Relaxed structures: Ga2O3

The crystal structure of Ga2O3 was changed from C2/m to Cmcm or R-3c. The composition was held, and the atoms and the lattice relaxed within each structure's symmetry.

Ga2O3 (Cmcm), unstable to distortion according to a learned potential, relaxed in WC (SIESTA):
{"group": "Cmcm", "cell": {"a": 2.827, "b": 9.365, "c": 7.084}, "sites": [["Ga", "4a", 0, 0, 0], ["Ga", "4c", 0, 0.2517, 0.25], ["O", "4c", 0, 0.1029, 0.75], ["O", "8f", 0, 0.36, 0.5708]]}

Ga2O3 (R-3c), relaxed in WC (SIESTA):
{"group": "R-3c", "cell": {"a": 5.043, "c": 13.461}, "sites": [["Ga", "12c", 0, 0, 0.1431], ["O", "18e", 0, 0.3012, 0.25]]}
